Relaxed structures: Ca2N

Films of Ca2N with (11-20) faces were cut to different thicknesses. Each has the bulk's composition, and bare surfaces. The in-plane lattice was held at the bulk's, and all atoms relaxed.

The (11-20) surface of Ca2N (R-3m), 10.7 Å film, relaxed in PBEsol (Quantum ESPRESSO):
18
Lattice="6.6747 0 0 -1.8955 5.862 0 0 0 21.8923" pbc="T T F"
Ca 0.715 1.574 6.505
Ca 4.064 4.288 6.505
N -0.948 2.931 6.853
N 0 0 8.118
Ca 4.818 1.526 8.332
Ca -0.039 4.336 8.332
Ca 0.845 1.386 10.01
Ca 3.934 4.476 10.01
N -0.948 2.931 10.168
N 0 0 11.724
Ca 4.882 1.545 11.883
Ca -0.103 4.317 11.883
Ca 0.909 1.405 13.56
Ca 3.87 4.457 13.56
N -0.948 2.931 13.774
N 0 0 15.039
Ca 5.012 1.357 15.387
Ca -0.233 4.505 15.387
